Relaxed structures: Ni3Zn3Ga

In Ni3Zn3Ga, one Ga atom in 4 was replaced by Si or Hg. All runs used one cell of 28 atoms, in which the atoms and the lattice relaxed.

Ni3Zn3Ga (R-3m), relaxed in r2SCAN+SOC:
{"group": "R-3m", "cell": {"a": 7.974, "c": 4.927}, "sites": [["Ga", "3a", 0, 0, 0], ["Ni", "9d", 0, 0.5, 0.5], ["Zn", "9e", 0, 0.5, 0]]}

Ni3Zn3Ga (R-3m), relaxed in HSE06:
{"group": "R-3m", "cell": {"a": 8.02, "c": 4.973}, "sites": [["Ga", "3a", 0, 0, 0], ["Ni", "9d", 0, 0.5, 0.5], ["Zn", "9e", 0, 0.5, 0]]}

Si substituting for Ga in Ni3Zn3Ga (R-3m), 1 in 4, relaxed in r2SCAN:
{"group": "R-3m", "cell": {"a": 7.941, "c": 19.745}, "sites": [["Ga", "3b", 0, 0, 0.5], ["Ga", "6c", 0, 0, 0.2525], ["Ni", "18h", 0.0014, 0.5007, 0.8757], ["Ni", "18h", 0.0099, 0.5049, 0.6266], ["Si", "3a", 0, 0, 0], ["Zn", "9d", 0, 0.5, 0.5], ["Zn", "9e", 0, 0.5, 0], ["Zn", "18h", 0.0009, 0.5005, 0.7512]]}

Si substituting for Ga in Ni3Zn3Ga (R-3m), 1 in 4, relaxed in PBEsol:
{"group": "R-3m", "cell": {"a": 7.922, "c": 19.68}, "sites": [["Ga", "3b", 0, 0, 0.5], ["Ga", "6c", 0, 0, 0.2526], ["Ni", "18h", 0.0014, 0.5007, 0.8757], ["Ni", "18h", 0.0097, 0.5049, 0.6265], ["Si", "3a", 0, 0, 0], ["Zn", "9d", 0, 0.5, 0.5], ["Zn", "9e", 0, 0.5, 0], ["Zn", "18h", 0.0009, 0.5004, 0.7513]]}

Si substituting for Ga in Ni3Zn3Ga (R-3m), 1 in 4, relaxed in r2SCAN+SOC:
{"group": "R-3m", "cell": {"a": 7.941, "c": 19.748}, "sites": [["Ga", "3b", 0, 0, 0.5], ["Ga", "6c", 0, 0, 0.2525], ["Ni", "18h", 0.0014, 0.5007, 0.8757], ["Ni", "18h", 0.0099, 0.505, 0.6266], ["Si", "3a", 0, 0, 0], ["Zn", "9d", 0, 0.5, 0.5], ["Zn", "9e", 0, 0.5, 0], ["Zn", "18h", 0.0009, 0.5004, 0.7512]]}

Si substituting for Ga in Ni3Zn3Ga (R-3m), 1 in 4, relaxed in HSE06:
{"group": "R-3m", "cell": {"a": 7.982, "c": 19.949}, "sites": [["Ga", "3b", 0, 0, 0.5], ["Ga", "6c", 0, 0, 0.2527], ["Ni", "18h", 0.0021, 0.501, 0.876], ["Ni", "18h", 0.0119, 0.506, 0.6269], ["Si", "3a", 0, 0, 0], ["Zn", "9d", 0, 0.5, 0.5], ["Zn", "9e", 0, 0.5, 0], ["Zn", "18h", 0.0006, 0.5003, 0.7515]]}

Hg substituting for Ga in Ni3Zn3Ga (R-3m), 1 in 4, relaxed in r2SCAN:
{"group": "R-3m", "cell": {"a": 8.044, "c": 19.727}, "sites": [["Ga", "3b", 0, 0, 0.5], ["Ga", "6c", 0, 0, 0.2445], ["Hg", "3a", 0, 0, 0], ["Ni", "18h", 0.0021, 0.501, 0.1264], ["Ni", "18h", 0.0153, 0.5076, 0.3779], ["Zn", "9d", 0, 0.5, 0.5], ["Zn", "9e", 0, 0.5, 0], ["Zn", "18h", 0.0054, 0.5027, 0.2519]]}

Hg substituting for Ga in Ni3Zn3Ga (R-3m), 1 in 4, relaxed in PBEsol:
{"group": "R-3m", "cell": {"a": 8.021, "c": 19.657}, "sites": [["Ga", "3b", 0, 0, 0.5], ["Ga", "6c", 0, 0, 0.2443], ["Hg", "3a", 0, 0, 0], ["Ni", "18h", 0.0023, 0.5011, 0.1263], ["Ni", "18h", 0.0151, 0.5076, 0.3779], ["Zn", "9d", 0, 0.5, 0.5], ["Zn", "9e", 0, 0.5, 0], ["Zn", "18h", 0.0044, 0.5022, 0.2519]]}

Hg substituting for Ga in Ni3Zn3Ga (R-3m), 1 in 4, relaxed in r2SCAN+SOC:
{"group": "R-3m", "cell": {"a": 8.041, "c": 19.727}, "sites": [["Ga", "3b", 0, 0, 0.5], ["Ga", "6c", 0, 0, 0.2447], ["Hg", "3a", 0, 0, 0], ["Ni", "18h", 0.0021, 0.5011, 0.1263], ["Ni", "18h", 0.0148, 0.5074, 0.3779], ["Zn", "9d", 0, 0.5, 0.5], ["Zn", "9e", 0, 0.5, 0], ["Zn", "18h", 0.0049, 0.5025, 0.2518]]}

Hg substituting for Ga in Ni3Zn3Ga (R-3m), 1 in 4, relaxed in HSE06:
{"group": "R-3m", "cell": {"a": 8.087, "c": 19.933}, "sites": [["Ga", "3b", 0, 0, 0.5], ["Ga", "6c", 0, 0, 0.2446], ["Hg", "3a", 0, 0, 0], ["Ni", "18h", 0.0027, 0.5014, 0.1265], ["Ni", "18h", 0.0162, 0.5081, 0.3782], ["Zn", "9d", 0, 0.5, 0.5], ["Zn", "9e", 0, 0.5, 0], ["Zn", "18h", 0.004, 0.502, 0.2519]]}
